Relaxed structures: SnGe3Se4

Biaxial strain was applied to a sheet of SnGe3Se4 in its plane. Positive strain is tensile. Only the atoms relaxed in the strained cells.

A sheet of SnGe3Se4, relaxed in PBE (VASP):
8
Lattice="4.045 0 0 0 8.6569 0 0 0 15.8015" pbc="T T F"
Se 3.034 1.36 6.5
Se 3.034 5.688 6.564
Ge 1.011 7.442 6.591
Ge 1.011 3.119 6.662
Ge 3.034 1.008 9.006
Se 1.011 7.9 9.092
Se 1.011 3.351 9.199
Sn 3.034 5.336 9.271

A sheet of SnGe3Se4, relaxed in rSCAN (GPAW) (doubtful: it relaxed to a cell whose proportions differ from the given one's by over 8%):
8
Lattice="3.8585 0 0 0 9.3674 0 0 0 15.8015" pbc="T T F"
Ge 0.965 7.962 6.504
Se 2.894 1.572 6.634
Ge 0.965 3.299 6.594
Se 2.894 6.261 6.703
Se 0.965 8.633 8.937
Ge 2.894 0.976 9.079
Se 0.965 3.741 9.082
Sn 2.894 5.651 9.352

A sheet of SnGe3Se4, -1.6% biaxial strain in its plane, relaxed in PBE (VASP):
8
Lattice="3.9804 0 0 0 8.5184 0 0 0 15.8015" pbc="T T F"
Se 2.985 1.315 6.466
Se 2.985 5.567 6.562
Ge 0.995 7.342 6.601
Ge 0.995 3.094 6.664
Ge 2.985 1.021 8.982
Se 0.995 7.757 9.113
Se 0.995 3.27 9.214
Sn 2.985 5.276 9.283

A sheet of SnGe3Se4, -1.6% biaxial strain in its plane, relaxed in rSCAN (GPAW) (doubtful: it relaxed to a cell whose proportions differ from the given one's by over 8%):
8
Lattice="3.798 0 0 0 9.2125 0 0 0 15.8015" pbc="T T F"
Ge 0.949 7.844 6.498
Se 2.848 1.528 6.617
Ge 0.949 3.266 6.595
Se 2.848 6.132 6.695
Se 0.949 8.471 8.945
Ge 2.848 0.982 9.074
Se 0.949 3.659 9.096
Sn 2.848 5.583 9.364

A sheet of SnGe3Se4, -0.8% biaxial strain in its plane, relaxed in PBE (VASP):
8
Lattice="4.0127 0 0 0 8.5877 0 0 0 15.8015" pbc="T T F"
Se 3.01 1.338 6.484
Se 3.01 5.628 6.562
Ge 1.003 7.392 6.595
Ge 1.003 3.107 6.664
Ge 3.01 1.014 8.995
Se 1.003 7.828 9.102
Se 1.003 3.311 9.207
Sn 3.01 5.306 9.276

A sheet of SnGe3Se4, -0.8% biaxial strain in its plane, relaxed in rSCAN (GPAW) (doubtful: it relaxed to a cell whose proportions differ from the given one's by over 8%):
8
Lattice="3.8289 0 0 0 9.2874 0 0 0 15.8015" pbc="T T F"
Ge 0.957 7.902 6.5
Se 2.872 1.55 6.625
Ge 0.957 3.283 6.596
Se 2.872 6.194 6.699
Se 0.957 8.549 8.94
Ge 2.872 0.979 9.077
Se 0.957 3.698 9.09
Sn 2.872 5.615 9.358

A sheet of SnGe3Se4, +0.8% biaxial strain in its plane, relaxed in PBE (VASP):
8
Lattice="4.0775 0 0 0 8.7262 0 0 0 15.8015" pbc="T T F"
Se 3.058 1.384 6.514
Se 3.058 5.749 6.569
Ge 1.019 7.493 6.586
Ge 1.019 3.134 6.661
Ge 3.058 1.001 9.013
Se 1.019 7.972 9.082
Se 1.019 3.391 9.192
Sn 3.058 5.364 9.268

A sheet of SnGe3Se4, +0.8% biaxial strain in its plane, relaxed in rSCAN (GPAW) (doubtful: it relaxed to a cell whose proportions differ from the given one's by over 8%):
8
Lattice="3.8906 0 0 0 9.4372 0 0 0 15.8015" pbc="T T F"
Ge 0.973 8.017 6.507
Se 2.918 1.59 6.644
Ge 0.973 3.312 6.592
Se 2.918 6.32 6.707
Se 0.973 8.706 8.934
Ge 2.918 0.974 9.081
Se 0.973 3.778 9.074
Sn 2.918 5.681 9.346

A sheet of SnGe3Se4, +1.6% biaxial strain in its plane, relaxed in PBE (VASP):
8
Lattice="4.1098 0 0 0 8.7955 0 0 0 15.8015" pbc="T T F"
Se 3.082 1.406 6.527
Se 3.082 5.811 6.574
Ge 1.027 7.546 6.585
Ge 1.027 3.148 6.658
Ge 3.082 0.991 9.019
Se 1.027 8.043 9.074
Se 1.027 3.431 9.182
Sn 3.082 5.392 9.265

A sheet of SnGe3Se4, +1.6% biaxial strain in its plane, relaxed in rSCAN (GPAW) (doubtful: it relaxed to a cell whose proportions differ from the given one's by over 8%):
8
Lattice="3.9215 0 0 0 9.5121 0 0 0 15.8015" pbc="T T F"
Ge 0.98 8.075 6.51
Ge 0.98 3.325 6.592
Se 2.941 1.611 6.652
Se 2.941 6.383 6.712
Se 0.98 8.784 8.93
Ge 2.941 0.971 9.083
Se 0.98 3.819 9.065
Sn 2.941 5.715 9.341
